Orthorhombic Ni4AgGa from first principles

Ni4AgGa was derived from Au4AgIn (Cmmm) by replacing In by Ga, then replacing Au by Ni.

How was it computed?
The geometry is from r2SCAN (our DFT code, 500 eV cutoff) under symmetry constraints. Values from PBEsol (our DFT code), the machine-learned potential MACE-MPA-0 and the hybrid HSE06 (our DFT code) follow a separate relaxation.

Computing times, on virtual CPUs of a shared AMD EPYC server
Method | k-points | One run
r2SCAN (our DFT code) | 9×9×8 | 63 s on 1 CPU
r2SCAN (GPAW) | 9×9×8 | not given
PBEsol (our DFT code) | 9×9×8 | 41 s on 1 CPU
r2SCAN+rVV10 (our DFT code) | 9×9×8 | 90 s on 2 CPUs
HSE06 (our DFT code) | 7×7×7 | 41 s on 4 CPUs
MACE-MPA-0 | n/a | under 1 s on 1 CPU
One run is the wall time to compute the 6-atom cell from scratch, at fixed geometry with those k-points, plus any analysis of its bands, orbitals and charges, which differs between methods.

The cell's proportions changed by 46% as it relaxed. The properties listed below are for a state with no moment on Ni. HSE06 tends to make a metal's bands too wide and its moments too large, so a GGA is often nearer to measurement. The density of states is a broadened average over interpolated bands, and can be 20% or more from the value at the Fermi level itself.

Where are the atoms?
data_Ni4AgGa
_symmetry_space_group_name_H-M 'Cmmm'
_symmetry_Int_Tables_number 65
_cell_length_a 3.741
_cell_length_b 10.352
_cell_length_c 3.717
_cell_angle_alpha 90
_cell_angle_beta 90
_cell_angle_gamma 90
loop_
_atom_site_label
_atom_site_fract_x
_atom_site_fract_y
_atom_site_fract_z
Ag1 0 0 0
Ga1 0 0.5 0.5
Ni1 0 0.325 0
Ni2 0 0.1753 0.5

What does the calculation predict?
Property | r2SCAN | PBEsol | MACE-MPA-0 | HSE06
Formation energy (eV/atom) | 0.036 | −0.041 | −0.025 | 0.098
Volume per atom (Å³) | 12.00 | 11.87 | 12.48 | 12.08
Bulk modulus (GPa) | n/a | 189 | 159 | 171
Density of states at E_F (states/eV per atom) | 1.20 | 1.24 | n/a | n/a
Shear modulus (GPa) | n/a | 63 | 62 | 48
Debye temperature from elasticity (K) | n/a | 374 | 374 | 331
Highest phonon at Γ (cm⁻¹) | n/a | 260 | 240 | 248

It has no band gap in r2SCAN, and the states at the Fermi level are mainly Ni d.

What is known of its stability?
At 0 K, PBEsol finds no imaginary vibration at the zone centre. In r2SCAN it is unstable against its elements.